Relaxed structures: TiSSe

In a sheet of TiSSe, every Ti atom was replaced by Zr, W or Re. Each began in the structure of TiSSe, and the atoms and the in-plane lattice relaxed within its symmetry.

A sheet of WSSe, held on the lattice of TiSSe, relaxed in PBEsol (GPAW):
3
Lattice="3.3604 0 0 -1.6802 2.9102 0 0 0 16.1017" pbc="T T F"
Se 0 1.94 6.5
W 1.68 0.97 8.153
S 0 1.94 9.634
